Relaxed structures: In2GaAlAs4

One point defect at a time was put into In2GaAlAs4: In vacancy; Al-on-In antisite; Ga interstitial. The perfect cell has 32 atoms. Its lattice was held, and the atoms relaxed.

A neutral In vacancy in In2GaAlAs4 (P-42m), 32-atom cell, spin-polarized, relaxed in PBE (Quantum ESPRESSO):
{"group": "I222", "cell": {"a": 11.897, "b": 11.897, "c": 11.967}, "sites": [["Al", "8k", 0.0009, 0.2459, 0.2524], ["As", "8k", 0.1047, 0.1052, 0.1336], ["As", "8k", 0.1231, 0.3715, 0.8639], ["As", "8k", 0.1279, 0.3757, 0.3638], ["As", "8k", 0.1306, 0.1311, 0.6292], ["Ga", "8k", 0.2456, 0.0013, 0.2519], ["In", "2b", 0, 0.5, 0.5], ["In", "2c", 0, 0, 0.5], ["In", "2d", 0, 0.5, 0], ["In", "8k", 0.2359, 0.2361, 0.0018]]}

A neutral Al-on-In antisite in In2GaAlAs4 (P-42m), 32-atom cell, relaxed in PBE (Quantum ESPRESSO):
{"group": "I222", "cell": {"a": 11.897, "b": 11.897, "c": 11.967}, "sites": [["Al", "2a", 0, 0, 0], ["Al", "8k", 0.0006, 0.2482, 0.7524], ["As", "8k", 0.1176, 0.1188, 0.1279], ["As", "8k", 0.124, 0.3731, 0.3639], ["As", "8k", 0.1254, 0.1265, 0.6348], ["As", "8k", 0.1259, 0.3752, 0.8637], ["Ga", "8k", 0.2479, 0.0008, 0.7525], ["In", "2b", 0, 0.5, 0.5], ["In", "2c", 0, 0, 0.5], ["In", "2d", 0, 0.5, 0], ["In", "8k", 0.248, 0.2482, 0.9999]]}

A neutral Ga interstitial in In2GaAlAs4 (P-42m), 32-atom cell, relaxed in PBE (Quantum ESPRESSO):
{"group": "I-42m", "cell": {"a": 11.897, "c": 11.967}, "sites": [["Al", "8i", 0.2455, 0.2455, 0.2462], ["As", "8i", 0.1251, 0.1251, 0.3654], ["As", "8i", 0.1307, 0.1307, 0.8628], ["As", "16j", 0.1234, 0.3734, 0.6359], ["Ga", "2a", 0, 0, 0], ["Ga", "4d", 0, 0.5, 0.25], ["Ga", "4e", 0, 0, 0.2536], ["In", "8f", 0, 0.259, 0], ["In", "8g", 0, 0.249, 0.5]]}
